Triclinic Ca4HfZr3Te12 from first principles

Ca4HfZr3Te12 was built from BaHfTe3 (Pnma; itself made from BaZrS3 by substitution) by replacing Ba by Ca, then replacing 75% of the Hf by Zr in an ordered pattern.

The geometry is from PBEsol (Quantum ESPRESSO, 45 Ry cutoff) under symmetry constraints. Single-point runs followed with the hybrid HSE06 (VASP). Values from the machine-learned potential PET-MAD-S 1.6 follow a separate relaxation.

Computing times, on virtual CPUs of a shared server
Method | k-points | One run
PBEsol (Quantum ESPRESSO) | 3×2×3 | 7.3 min on 8 CPUs
r2SCAN (VASP) | 3×2×3 | not given
HSE06 (VASP) | 2×1×2 | not given
PET-MAD-S 1.6 | n/a | under 1 s on 1 CPU
One run is the wall time to compute the 20-atom cell from scratch, at fixed geometry with those k-points, plus any analysis of its bands, orbitals and charges, which differs between methods.

Spin-orbit coupling is left out of the properties listed below, though the crystal holds Te.

Method | Band gap (eV) | Formation energy (eV/atom) | Volume per atom (Å³) | Bulk modulus (GPa)
PBEsol | 0.06 | −1.087 | 29.75 | n/a
HSE06 | 0.50 | n/a | n/a | n/a
PET-MAD-S 1.6 | n/a | −1.305 | 31.19 | 44

The PBEsol gap is so narrow that the bands may be crossed or inverted.

At 0 K, PET-MAD-S 1.6 finds a vibration that is very soft or unstable.

data_Ca4HfZr3Te12
_symmetry_space_group_name_H-M 'P-1'
_symmetry_Int_Tables_number 2
_cell_length_a 7.153
_cell_length_b 7.817
_cell_length_c 10.64
_cell_angle_alpha 90.07
_cell_angle_beta 90.01
_cell_angle_gamma 90.03
loop_
_atom_site_label
_atom_site_fract_x
_atom_site_fract_y
_atom_site_fract_z
Te1 0.3556 0.0239 0.2509
Te2 0.1443 0.523 0.2502
Te3 0.8387 0.1755 0.0648
Te4 0.6613 0.6758 0.0649
Te5 0.3379 0.3225 0.5656
Te6 0.8369 0.1755 0.434
Ca1 0.0522 0.1236 0.7508
Ca2 0.5527 0.3771 0.2498
Zr1 0.5 0 0
Zr2 0 0.5 0
Zr3 0 0.5 0.5
Hf1 0.5 0 0.5